Relaxed structures: Ti3Mg2

Biaxial strain was applied to Ti3Mg2 in the (0001) plane. Positive strain is tensile. Indices refer to the conventional cell of the ordered crystal (R-3m). On the cubic axes of the simpler crystal in which Mg and Ti aren't told apart, (0001) is of the type {111}. The atoms and the rest of the lattice relaxed, so that the only stress is the imposed one.

Ti3Mg2 (R-3m), spin-polarized, relaxed in r2SCAN+D3(BJ):
{"group": "R-3m", "cell": {"a": 4.704, "c": 14.406}, "sites": [["Mg", "6c", 0, 0, 0.4019], ["Ti", "3a", 0, 0, 0], ["Ti", "6c", 0, 0, 0.1979]]}

Ti3Mg2 (R-3m), -0.8% biaxial strain in the (0001) plane, spin-polarized, relaxed in r2SCAN:
{"group": "R-3m", "cell": {"a": 4.705, "c": 14.624}, "sites": [["Mg", "6c", 0, 0, 0.4017], ["Ti", "3a", 0, 0, 0], ["Ti", "6c", 0, 0, 0.1978]]}

Ti3Mg2 (R-3m), -0.8% biaxial strain in the (0001) plane, spin-polarized, relaxed in PBEsol:
{"group": "R-3m", "cell": {"a": 4.677, "c": 14.316}, "sites": [["Mg", "6c", 0, 0, 0.4023], ["Ti", "3a", 0, 0, 0], ["Ti", "6c", 0, 0, 0.1987]]}

Ti3Mg2 (R-3m), -0.8% biaxial strain in the (0001) plane, spin-polarized, relaxed in r2SCAN+D3(BJ):
{"group": "R-3m", "cell": {"a": 4.667, "c": 14.489}, "sites": [["Mg", "6c", 0, 0, 0.4019], ["Ti", "3a", 0, 0, 0], ["Ti", "6c", 0, 0, 0.1983]]}

Ti3Mg2 (R-3m), -1.6% biaxial strain in the (0001) plane, spin-polarized, relaxed in r2SCAN:
{"group": "R-3m", "cell": {"a": 4.667, "c": 14.719}, "sites": [["Mg", "6c", 0, 0, 0.4017], ["Ti", "3a", 0, 0, 0], ["Ti", "6c", 0, 0, 0.1981]]}

Ti3Mg2 (R-3m), -1.6% biaxial strain in the (0001) plane, spin-polarized, relaxed in PBEsol:
{"group": "R-3m", "cell": {"a": 4.639, "c": 14.401}, "sites": [["Mg", "6c", 0, 0, 0.4023], ["Ti", "3a", 0, 0, 0], ["Ti", "6c", 0, 0, 0.199]]}

Ti3Mg2 (R-3m), -1.6% biaxial strain in the (0001) plane, spin-polarized, relaxed in r2SCAN+D3(BJ):
{"group": "R-3m", "cell": {"a": 4.629, "c": 14.58}, "sites": [["Mg", "6c", 0, 0, 0.4019], ["Ti", "3a", 0, 0, 0], ["Ti", "6c", 0, 0, 0.1985]]}

Ti3Mg2 (R-3m), -2.4% biaxial strain in the (0001) plane, spin-polarized, relaxed in r2SCAN:
{"group": "R-3m", "cell": {"a": 4.629, "c": 14.821}, "sites": [["Mg", "6c", 0, 0, 0.4016], ["Ti", "3a", 0, 0, 0], ["Ti", "6c", 0, 0, 0.1982]]}

Ti3Mg2 (R-3m), -2.4% biaxial strain in the (0001) plane, spin-polarized, relaxed in PBEsol:
{"group": "R-3m", "cell": {"a": 4.601, "c": 14.486}, "sites": [["Mg", "6c", 0, 0, 0.4023], ["Ti", "3a", 0, 0, 0], ["Ti", "6c", 0, 0, 0.1993]]}

Ti3Mg2 (R-3m), -2.4% biaxial strain in the (0001) plane, spin-polarized, relaxed in r2SCAN+D3(BJ):
{"group": "R-3m", "cell": {"a": 4.592, "c": 14.68}, "sites": [["Mg", "6c", 0, 0, 0.4018], ["Ti", "3a", 0, 0, 0], ["Ti", "6c", 0, 0, 0.1986]]}

Ti3Mg2 (R-3m), -2.4% biaxial strain in the (0001) plane, other dimensions held, spin-polarized, relaxed in r2SCAN:
{"group": "R-3m", "cell": {"a": 4.629, "c": 14.537}, "sites": [["Mg", "6c", 0, 0, 0.4019], ["Ti", "3a", 0, 0, 0], ["Ti", "6c", 0, 0, 0.1986]]}

Ti3Mg2 (R-3m), -2.4% biaxial strain in the (0001) plane, other dimensions held, spin-polarized, relaxed in PBEsol:
{"group": "R-3m", "cell": {"a": 4.601, "c": 14.233}, "sites": [["Mg", "6c", 0, 0, 0.4025], ["Ti", "3a", 0, 0, 0], ["Ti", "6c", 0, 0, 0.1996]]}

Ti3Mg2 (R-3m), -2.4% biaxial strain in the (0001) plane, other dimensions held, spin-polarized, relaxed in r2SCAN+D3(BJ):
{"group": "R-3m", "cell": {"a": 4.592, "c": 14.406}, "sites": [["Mg", "6c", 0, 0, 0.402], ["Ti", "3a", 0, 0, 0], ["Ti", "6c", 0, 0, 0.199]]}
